Relaxed structures: BaSrTi2O6

In BaSrTi2O6, every Ti atom was replaced by Zr or Hf. Each began in the structure of BaSrTi2O6, and the atoms and the lattice relaxed within its symmetry.

BaSrHf2O6 (Pm), held on the lattice of BaSrTi2O6, relaxed in PBEsol (GPAW):
{"group": "Pm", "cell": {"a": 3.934, "b": 7.863, "c": 3.981, "beta": 90.0}, "sites": [["Ba", "1b", 0.5, 0.5, 0.5713], ["Hf", "2c", 0, 0.2474, 0.0738], ["O", "1a", 0.9999, 0, 0.0312], ["O", "1b", 0.9999, 0.5, 0.0515], ["O", "2c", 0.0001, 0.2449, 0.5724], ["O", "2c", 0.5, 0.2384, 0.0965], ["Sr", "1a", 0.5, 0, 0.5805]]}
